Relaxed structures: Hg4Zn4S5Se3

A uniaxial stress strained Hg4Zn4S5Se3 along [100]. Positive strain is tensile. Indices refer to the conventional cell of the ordered crystal (Cm). The atoms and the rest of the lattice relaxed, so that the only stress is the imposed one.

Hg4Zn4S5Se3 (Cm), relaxed in r2SCAN (VASP):
{"group": "Cm", "cell": {"a": 15.165, "b": 4.045, "c": 14.116, "beta": 118.19}, "sites": [["Hg", "2a", 0.0018, 0.5, 0.0779], ["Hg", "2a", 0.2536, 0, 0.7941], ["Hg", "2a", 0.4948, 0, 0.5856], ["Hg", "2a", 0.4957, 0.5, 0.3286], ["S", "2a", 0.0641, 0, 0.7089], ["S", "2a", 0.0669, 0.5, 0.9402], ["S", "2a", 0.0692, 0.5, 0.4553], ["S", "2a", 0.0736, 0, 0.2017], ["S", "2a", 0.3019, 0.5, 0.2369], ["Se", "2a", 0.2986, 0, 0.477], ["Se", "2a", 0.306, 0, 0.0034], ["Se", "2a", 0.3274, 0.5, 0.7332], ["Zn", "2a", 0.0126, 0, 0.839], ["Zn", "2a", 0.2424, 0.5, 0.0497], ["Zn", "2a", 0.2435, 0.5, 0.5344], ["Zn", "2a", 0.2479, 0, 0.2841]]}

Hg4Zn4S5Se3 (Cm), relaxed in WC (SIESTA):
{"group": "Cm", "cell": {"a": 14.829, "b": 4.055, "c": 14.033, "beta": 118.61}, "sites": [["Hg", "2a", 0.0022, 0, 0.6692], ["Hg", "2a", 0.0043, 0.5, 0.4064], ["Hg", "2a", 0.2351, 0.5, 0.1972], ["Hg", "2a", 0.4894, 0, 0.9194], ["S", "2a", 0.2002, 0, 0.7642], ["S", "2a", 0.4307, 0.5, 0.8003], ["S", "2a", 0.431, 0.5, 0.2913], ["S", "2a", 0.4367, 0, 0.0644], ["S", "2a", 0.4402, 0, 0.5477], ["Se", "2a", 0.1745, 0, 0.2696], ["Se", "2a", 0.1916, 0.5, 0.9935], ["Se", "2a", 0.2041, 0.5, 0.5235], ["Zn", "2a", 0.2527, 0.5, 0.7174], ["Zn", "2a", 0.2585, 0, 0.9507], ["Zn", "2a", 0.2633, 0, 0.4708], ["Zn", "2a", 0.4855, 0.5, 0.1644]]}

Hg4Zn4S5Se3 (Cm), +1% uniaxial strain along [100], relaxed in PBEsol (VASP):
{"group": "Cm", "cell": {"a": 15.196, "b": 4.012, "c": 14.027, "beta": 118.65}, "sites": [["Hg", "2a", 0.0047, 0, 0.6713], ["Hg", "2a", 0.0051, 0.5, 0.4146], ["Hg", "2a", 0.2465, 0.5, 0.2059], ["Hg", "2a", 0.4974, 0, 0.9218], ["S", "2a", 0.1976, 0, 0.763], ["S", "2a", 0.4268, 0.5, 0.7974], ["S", "2a", 0.4314, 0, 0.5445], ["S", "2a", 0.4331, 0, 0.0591], ["S", "2a", 0.4355, 0.5, 0.2908], ["Se", "2a", 0.1727, 0, 0.2665], ["Se", "2a", 0.1929, 0.5, 0.9964], ["Se", "2a", 0.2011, 0.5, 0.5227], ["Zn", "2a", 0.2527, 0.5, 0.7169], ["Zn", "2a", 0.2573, 0, 0.4664], ["Zn", "2a", 0.2577, 0, 0.9513], ["Zn", "2a", 0.4876, 0.5, 0.1613]]}

Hg4Zn4S5Se3 (Cm), +1% uniaxial strain along [100], relaxed in WC (SIESTA):
{"group": "Cm", "cell": {"a": 14.978, "b": 4.046, "c": 14.026, "beta": 119.17}, "sites": [["Hg", "2a", 0.003, 0, 0.6713], ["Hg", "2a", 0.0043, 0.5, 0.4082], ["Hg", "2a", 0.2355, 0.5, 0.1968], ["Hg", "2a", 0.4907, 0, 0.9219], ["S", "2a", 0.2, 0, 0.7628], ["S", "2a", 0.4306, 0.5, 0.2912], ["S", "2a", 0.4308, 0.5, 0.8008], ["S", "2a", 0.4359, 0, 0.0641], ["S", "2a", 0.4397, 0, 0.5479], ["Se", "2a", 0.1739, 0, 0.2681], ["Se", "2a", 0.1911, 0.5, 0.992], ["Se", "2a", 0.2038, 0.5, 0.5223], ["Zn", "2a", 0.2536, 0.5, 0.7171], ["Zn", "2a", 0.2582, 0, 0.95], ["Zn", "2a", 0.2635, 0, 0.4703], ["Zn", "2a", 0.4854, 0.5, 0.1652]]}

Hg4Zn4S5Se3 (Cm), +2% uniaxial strain along [100], relaxed in PBEsol (VASP):
{"group": "Cm", "cell": {"a": 15.347, "b": 4.003, "c": 14.031, "beta": 119.17}, "sites": [["Hg", "2a", 0.0051, 0, 0.6722], ["Hg", "2a", 0.0057, 0.5, 0.4159], ["Hg", "2a", 0.2472, 0.5, 0.2064], ["Hg", "2a", 0.4977, 0, 0.9229], ["S", "2a", 0.1974, 0, 0.7624], ["S", "2a", 0.4267, 0.5, 0.797], ["S", "2a", 0.4309, 0, 0.544], ["S", "2a", 0.4326, 0, 0.0586], ["S", "2a", 0.4353, 0.5, 0.2905], ["Se", "2a", 0.1723, 0, 0.2656], ["Se", "2a", 0.1923, 0.5, 0.9957], ["Se", "2a", 0.2011, 0.5, 0.5222], ["Zn", "2a", 0.2532, 0.5, 0.7171], ["Zn", "2a", 0.2575, 0, 0.9514], ["Zn", "2a", 0.2575, 0, 0.4662], ["Zn", "2a", 0.4875, 0.5, 0.1618]]}

Hg4Zn4S5Se3 (Cm), +2% uniaxial strain along [100], relaxed in WC (SIESTA):
{"group": "Cm", "cell": {"a": 15.127, "b": 4.038, "c": 14.012, "beta": 119.74}, "sites": [["Hg", "2a", 0.0038, 0.5, 0.4098], ["Hg", "2a", 0.004, 0, 0.6736], ["Hg", "2a", 0.2352, 0.5, 0.1953], ["Hg", "2a", 0.4918, 0, 0.9244], ["S", "2a", 0.2, 0, 0.7615], ["S", "2a", 0.4299, 0.5, 0.2909], ["S", "2a", 0.4311, 0.5, 0.8015], ["S", "2a", 0.4354, 0, 0.0644], ["S", "2a", 0.4392, 0, 0.5484], ["Se", "2a", 0.1738, 0, 0.2666], ["Se", "2a", 0.1903, 0.5, 0.9897], ["Se", "2a", 0.2031, 0.5, 0.5209], ["Zn", "2a", 0.2544, 0.5, 0.7168], ["Zn", "2a", 0.2584, 0, 0.9494], ["Zn", "2a", 0.2637, 0, 0.4701], ["Zn", "2a", 0.4859, 0.5, 0.1666]]}

Hg4Zn4S5Se3 (Cm), +3% uniaxial strain along [100], relaxed in PBEsol (VASP):
{"group": "Cm", "cell": {"a": 15.497, "b": 3.994, "c": 14.036, "beta": 119.68}, "sites": [["Hg", "2a", 0.0055, 0, 0.6732], ["Hg", "2a", 0.0062, 0.5, 0.4173], ["Hg", "2a", 0.2479, 0.5, 0.2068], ["Hg", "2a", 0.4981, 0, 0.9241], ["S", "2a", 0.1971, 0, 0.7618], ["S", "2a", 0.4267, 0.5, 0.7968], ["S", "2a", 0.4304, 0, 0.5436], ["S", "2a", 0.4321, 0, 0.0581], ["S", "2a", 0.4352, 0.5, 0.2905], ["Se", "2a", 0.172, 0, 0.2645], ["Se", "2a", 0.1917, 0.5, 0.995], ["Se", "2a", 0.201, 0.5, 0.5217], ["Zn", "2a", 0.2537, 0.5, 0.7172], ["Zn", "2a", 0.2573, 0, 0.9513], ["Zn", "2a", 0.2575, 0, 0.4658], ["Zn", "2a", 0.4875, 0.5, 0.1624]]}

Hg4Zn4S5Se3 (Cm), +3% uniaxial strain along [100], relaxed in r2SCAN (VASP):
{"group": "Cm", "cell": {"a": 15.619, "b": 4.015, "c": 14.134, "beta": 119.72}, "sites": [["Hg", "2a", 0.0001, 0.5, 0.9257], ["Hg", "2a", 0.0053, 0, 0.6738], ["Hg", "2a", 0.007, 0.5, 0.4186], ["Hg", "2a", 0.2491, 0.5, 0.2083], ["S", "2a", 0.1973, 0, 0.7612], ["S", "2a", 0.4263, 0.5, 0.7973], ["S", "2a", 0.4289, 0, 0.5427], ["S", "2a", 0.4314, 0, 0.0575], ["S", "2a", 0.4357, 0.5, 0.2902], ["Se", "2a", 0.1712, 0, 0.264], ["Se", "2a", 0.1926, 0.5, 0.9952], ["Se", "2a", 0.2011, 0.5, 0.5219], ["Zn", "2a", 0.254, 0.5, 0.717], ["Zn", "2a", 0.2564, 0, 0.465], ["Zn", "2a", 0.2567, 0, 0.95], ["Zn", "2a", 0.4869, 0.5, 0.1616]]}

Hg4Zn4S5Se3 (Cm), +3% uniaxial strain along [100], relaxed in WC (SIESTA):
{"group": "Cm", "cell": {"a": 15.276, "b": 4.037, "c": 13.983, "beta": 120.45}, "sites": [["Hg", "2a", 0.0057, 0.5, 0.0713], ["Hg", "2a", 0.2651, 0, 0.8064], ["Hg", "2a", 0.4955, 0.5, 0.3235], ["Hg", "2a", 0.4962, 0, 0.5875], ["S", "2a", 0.0612, 0.5, 0.4505], ["S", "2a", 0.0654, 0.5, 0.9351], ["S", "2a", 0.0683, 0, 0.1966], ["S", "2a", 0.0705, 0, 0.7085], ["S", "2a", 0.3006, 0.5, 0.2413], ["Se", "2a", 0.2972, 0, 0.481], ["Se", "2a", 0.3101, 0, 0.0134], ["Se", "2a", 0.327, 0.5, 0.7361], ["Zn", "2a", 0.0143, 0, 0.8319], ["Zn", "2a", 0.2364, 0.5, 0.531], ["Zn", "2a", 0.2419, 0.5, 0.0524], ["Zn", "2a", 0.2447, 0, 0.2835]]}

Hg4Zn4S5Se3 (Cm), +3% uniaxial strain along [100], other dimensions held, relaxed in PBEsol (VASP):
{"group": "Cm", "cell": {"a": 15.497, "b": 4.022, "c": 14.116, "beta": 118.84}, "sites": [["Hg", "2a", 0.005, 0, 0.6714], ["Hg", "2a", 0.006, 0.5, 0.4156], ["Hg", "2a", 0.248, 0.5, 0.2071], ["Hg", "2a", 0.4978, 0, 0.9218], ["S", "2a", 0.1971, 0, 0.763], ["S", "2a", 0.4263, 0.5, 0.7967], ["S", "2a", 0.4304, 0, 0.5437], ["S", "2a", 0.4324, 0, 0.0581], ["S", "2a", 0.4353, 0.5, 0.2906], ["Se", "2a", 0.1725, 0, 0.2658], ["Se", "2a", 0.1921, 0.5, 0.9965], ["Se", "2a", 0.2004, 0.5, 0.5223], ["Zn", "2a", 0.2535, 0.5, 0.7174], ["Zn", "2a", 0.2575, 0, 0.4662], ["Zn", "2a", 0.2578, 0, 0.952], ["Zn", "2a", 0.4878, 0.5, 0.1619]]}

Hg4Zn4S5Se3 (Cm), +3% uniaxial strain along [100], other dimensions held, relaxed in WC (SIESTA):
{"group": "Cm", "cell": {"a": 15.274, "b": 4.056, "c": 14.125, "beta": 119.3}, "sites": [["Hg", "2a", 0.0037, 0, 0.6716], ["Hg", "2a", 0.0041, 0.5, 0.4099], ["Hg", "2a", 0.239, 0.5, 0.1992], ["Hg", "2a", 0.4914, 0, 0.9213], ["S", "2a", 0.1991, 0, 0.7629], ["S", "2a", 0.4299, 0.5, 0.7994], ["S", "2a", 0.4317, 0.5, 0.2908], ["S", "2a", 0.4351, 0, 0.0623], ["S", "2a", 0.4376, 0, 0.5472], ["Se", "2a", 0.1742, 0, 0.2673], ["Se", "2a", 0.1901, 0.5, 0.9927], ["Se", "2a", 0.202, 0.5, 0.5217], ["Zn", "2a", 0.2544, 0.5, 0.7177], ["Zn", "2a", 0.2581, 0, 0.9507], ["Zn", "2a", 0.2628, 0, 0.47], ["Zn", "2a", 0.4867, 0.5, 0.1653]]}
